PdAuNiSn2 (P3m1)

The starting structure is that of Pd2AuSn2 (P3m1), with half of the Pd replaced by Ni in one ordered arrangement.

Method
r2SCAN: meta-GGA DFT (VASP), gave the structure
HSE06: hybrid DFT (VASP), at the r2SCAN geometry
PBEsol: plane-wave DFT (VASP), relaxed for itself
PET-OMat-S: machine-learned potential, relaxed for itself

Computing times, on virtual CPUs of a shared Intel Xeon server
Method | k-points | One run
r2SCAN (VASP) | 9×9×7 | not given
r2SCAN (GPAW) | 9×9×7 | 2.3 min on 6 CPUs
PBEsol (VASP) | 9×9×7 | not given
HSE06 (VASP) | 8×8×6 | not given
PET-OMat-S | n/a | under 1 s on 1 CPU
One run is the wall time to compute the 5-atom cell from scratch, at fixed geometry with those k-points, plus any analysis of its bands, orbitals and charges, which differs between methods. HSE06 (VASP) takes its exact exchange from every second k-point along each axis.

The properties listed below are for a state with no moment on Ni. HSE06 tends to make a metal's bands too wide and its moments too large, so a GGA is often nearer to measurement. The density of states is a broadened average over interpolated bands, and can be 20% or more from the value at the Fermi level itself.

Structure
data_PdAuNiSn2
_symmetry_space_group_name_H-M 'P3m1'
_symmetry_Int_Tables_number 156
_cell_length_a 4.396
_cell_length_b 4.396
_cell_length_c 5.499
_cell_angle_alpha 90
_cell_angle_beta 90
_cell_angle_gamma 120
loop_
_atom_site_label
_atom_site_fract_x
_atom_site_fract_y
_atom_site_fract_z
Ni1 0 0 0.5171
Pd1 0.3333 0.6667 0.772
Sn1 0.3333 0.6667 0.2695
Sn2 0.6667 0.3333 0.6589
Au1 0 0 0.0326

Properties
Property | r2SCAN | HSE06 | PBEsol | PET-OMat-S
Formation energy (eV/atom) | −0.217 | n/a | −0.292 | −0.253
Volume per atom (Å³) | 18.40 | n/a | 18.05 | 18.92
Bulk modulus (GPa) | n/a | n/a | 124 | 101
Density of states at E_F (states/eV per atom) | 0.38 | 0.28 | 0.41 | n/a
Shear modulus (GPa) | n/a | n/a | 24 | 17
Debye temperature from elasticity (K) | n/a | n/a | 188 | 159
Highest phonon at Γ (cm⁻¹) | n/a | n/a | 213 | 198

It has no band gap in r2SCAN. It has none in HSE06 either.

Stability
At 0 K, PBEsol finds no imaginary vibration at the zone centre.